Relaxed structures: PdAu4Ag3

Films of PdAu4Ag3 with (100) faces were cut to different thicknesses. Each has the bulk's composition, and bare surfaces. Indices refer to the conventional cell of the ordered crystal (I4/mmm). On the tetragonal axes of the simpler crystal in which Pd and Ag aren't told apart, (100) is of the type {110}. The in-plane lattice was held at the bulk's, and all atoms relaxed.

The (100) surface of PdAu4Ag3 (I4/mmm), 4.0 Å film, relaxed in r2SCAN:
16
Lattice="16.3 0 0 0 4.0891 0 0 0 15.019" pbc="T T F"
Ag 0 2.045 6.254
Au 2.112 0 6.41
Au 14.188 0 6.41
Ag 4.139 2.045 6.478
Ag 12.161 2.045 6.478
Au 6.216 0 6.653
Au 10.084 0 6.653
Pd 8.15 2.045 6.816
Pd 0 0 8.203
Au 1.934 2.045 8.366
Au 14.366 2.045 8.366
Ag 4.011 0 8.541
Ag 12.289 0 8.541
Au 6.038 2.045 8.609
Au 10.262 2.045 8.609
Ag 8.15 0 8.765

The (100) surface of PdAu4Ag3 (I4/mmm), 4.0 Å film, relaxed in PBEsol:
16
Lattice="16.1627 0 0 0 4.0379 0 0 0 15.019" pbc="T T F"
Ag 0 2.019 6.282
Au 2.085 0 6.426
Au 14.078 0 6.426
Ag 4.098 2.019 6.495
Ag 12.065 2.019 6.495
Au 6.155 0 6.657
Au 10.008 0 6.657
Pd 8.081 2.019 6.805
Pd 0 0 8.214
Au 1.927 2.019 8.362
Au 14.236 2.019 8.362
Ag 3.984 0 8.524
Ag 12.179 0 8.524
Au 5.996 2.019 8.592
Au 10.166 2.019 8.592
Ag 8.081 0 8.737

The (100) surface of PdAu4Ag3 (I4/mmm), 6.1 Å film, relaxed in r2SCAN:
24
Lattice="16.3 0 0 0 4.0891 0 0 0 17.0379" pbc="T T F"
Ag 4.119 2.045 6.448
Ag 12.181 2.045 6.448
Au 6.186 0 6.473
Au 10.114 0 6.473
Ag 0 2.045 6.497
Pd 8.15 2.045 6.545
Au 2.054 0 6.565
Au 14.246 0 6.565
Pd 0 0 8.519
Ag 4.151 0 8.519
Ag 8.15 0 8.519
Ag 12.149 0 8.519
Au 2.038 2.045 8.519
Au 6.144 2.045 8.519
Au 10.156 2.045 8.519
Au 14.262 2.045 8.519
Au 2.054 0 10.473
Au 14.246 0 10.473
Ag 0 2.045 10.541
Pd 8.15 2.045 10.493
Au 6.186 0 10.565
Au 10.114 0 10.565
Ag 4.119 2.045 10.59
Ag 12.181 2.045 10.59

The (100) surface of PdAu4Ag3 (I4/mmm), 6.1 Å film, relaxed in PBEsol:
24
Lattice="16.1627 0 0 0 4.0379 0 0 0 17.0379" pbc="T T F"
Au 6.125 0 6.499
Au 10.037 0 6.499
Ag 0 2.019 6.516
Ag 4.073 2.019 6.474
Ag 12.089 2.019 6.474
Au 2.032 0 6.575
Au 14.131 0 6.575
Pd 8.081 2.019 6.57
Pd 0 0 8.519
Ag 4.105 0 8.519
Ag 8.081 0 8.519
Ag 12.058 0 8.519
Au 2.018 2.019 8.519
Au 6.086 2.019 8.519
Au 10.077 2.019 8.519
Au 14.145 2.019 8.519
Au 2.032 0 10.462
Au 6.125 0 10.539
Au 10.037 0 10.539
Au 14.131 0 10.462
Ag 0 2.019 10.522
Pd 8.081 2.019 10.468
Ag 4.073 2.019 10.564
Ag 12.089 2.019 10.564

The (100) surface of PdAu4Ag3 (I4/mmm), 8.1 Å film, relaxed in r2SCAN:
32
Lattice="16.3 0 0 0 4.0891 0 0 0 19.0569" pbc="T T F"
Ag 0 2.045 6.392
Ag 4.156 2.045 6.423
Ag 12.144 2.045 6.423
Au 2.066 0 6.487
Au 6.21 0 6.545
Au 10.09 0 6.545
Au 14.234 0 6.487
Pd 8.15 2.045 6.629
Pd 0 0 8.398
Au 2.029 2.045 8.445
Au 14.271 2.045 8.445
Ag 4.107 0 8.49
Ag 12.193 0 8.49
Ag 8.15 0 8.62
Au 6.135 2.045 8.579
Au 10.165 2.045 8.579
Ag 0 2.045 10.437
Au 2.015 0 10.478
Au 14.285 0 10.478
Au 6.121 0 10.612
Au 10.179 0 10.612
Ag 4.043 2.045 10.567
Ag 12.257 2.045 10.567
Pd 8.15 2.045 10.659
Pd 0 0 12.428
Au 1.94 2.045 12.512
Au 14.36 2.045 12.512
Ag 3.994 0 12.633
Ag 12.306 0 12.633
Au 6.084 2.045 12.57
Au 10.216 2.045 12.57
Ag 8.15 0 12.665

The (100) surface of PdAu4Ag3 (I4/mmm), 8.1 Å film, relaxed in PBEsol:
32
Lattice="16.1627 0 0 0 4.0379 0 0 0 19.0569" pbc="T T F"
Ag 0 2.019 6.438
Au 2.044 0 6.524
Au 14.119 0 6.524
Ag 4.107 2.019 6.464
Ag 12.056 2.019 6.464
Au 6.147 0 6.574
Au 10.016 0 6.574
Pd 8.081 2.019 6.651
Pd 0 0 8.425
Ag 4.069 0 8.504
Ag 12.094 0 8.504
Au 2.012 2.019 8.463
Au 14.15 2.019 8.463
Ag 8.081 0 8.619
Au 6.079 2.019 8.579
Au 10.084 2.019 8.579
Ag 0 2.019 10.438
Au 2.003 0 10.478
Au 14.16 0 10.478
Au 6.069 0 10.594
Au 10.094 0 10.594
Ag 4.012 2.019 10.553
Pd 8.081 2.019 10.632
Ag 12.151 2.019 10.553
Pd 0 0 12.406
Au 1.935 2.019 12.483
Au 6.037 2.019 12.533
Au 10.125 2.019 12.533
Au 14.228 2.019 12.483
Ag 3.974 0 12.592
Ag 8.081 0 12.619
Ag 12.189 0 12.592

The (100) surface of PdAu4Ag3 (I4/mmm), 10.1 Å film, relaxed in r2SCAN:
40
Lattice="16.3 0 0 0 4.0891 0 0 0 21.0758" pbc="T T F"
Ag 0 2.045 6.443
Ag 4.106 2.045 6.397
Ag 12.194 2.045 6.397
Au 2.038 0 6.511
Au 6.177 0 6.475
Au 10.123 0 6.475
Au 14.262 0 6.511
Pd 8.15 2.045 6.548
Pd 0 0 8.469
Ag 4.092 0 8.457
Ag 8.15 0 8.516
Ag 12.208 0 8.457
Au 2.016 2.045 8.494
Au 6.125 2.045 8.496
Au 10.175 2.045 8.496
Au 14.284 2.045 8.494
Au 2.019 0 10.538
Au 6.131 0 10.538
Au 10.169 0 10.538
Au 14.281 0 10.538
Ag 0 2.045 10.538
Ag 4.074 2.045 10.538
Pd 8.15 2.045 10.538
Ag 12.226 2.045 10.538
Pd 0 0 12.607
Ag 4.092 0 12.619
Ag 8.15 0 12.56
Ag 12.208 0 12.619
Au 2.016 2.045 12.581
Au 6.125 2.045 12.58
Au 10.175 2.045 12.58
Au 14.284 2.045 12.581
Pd 8.15 2.045 14.528
Au 2.038 0 14.565
Au 6.177 0 14.6
Au 10.123 0 14.6
Au 14.262 0 14.565
Ag 0 2.045 14.632
Ag 4.106 2.045 14.679
Ag 12.194 2.045 14.679

The (100) surface of PdAu4Ag3 (I4/mmm), 10.1 Å film, relaxed in PBEsol:
40
Lattice="16.1627 0 0 0 4.0379 0 0 0 21.0758" pbc="T T F"
Au 6.119 0 6.522
Au 10.044 0 6.522
Ag 0 2.019 6.491
Ag 4.065 2.019 6.453
Ag 12.098 2.019 6.453
Au 2.017 0 6.552
Au 14.146 0 6.552
Pd 8.081 2.019 6.591
Pd 0 0 8.497
Ag 4.056 0 8.484
Ag 8.081 0 8.539
Ag 12.107 0 8.484
Au 2.001 2.019 8.514
Au 6.073 2.019 8.518
Au 10.09 2.019 8.518
Au 14.162 2.019 8.514
Au 2.004 0 10.538
Au 6.076 0 10.538
Au 10.087 0 10.538
Au 14.159 0 10.538
Ag 0 2.019 10.538
Ag 4.038 2.019 10.538
Pd 8.081 2.019 10.538
Ag 12.125 2.019 10.538
Ag 8.081 0 12.537
Pd 0 0 12.579
Ag 4.056 0 12.592
Ag 12.107 0 12.592
Au 2.001 2.019 12.562
Au 6.073 2.019 12.558
Au 10.09 2.019 12.558
Au 14.162 2.019 12.562
Au 2.017 0 14.524
Au 14.146 0 14.524
Pd 8.081 2.019 14.485
Au 6.119 0 14.553
Au 10.044 0 14.553
Ag 0 2.019 14.585
Ag 4.065 2.019 14.623
Ag 12.098 2.019 14.623
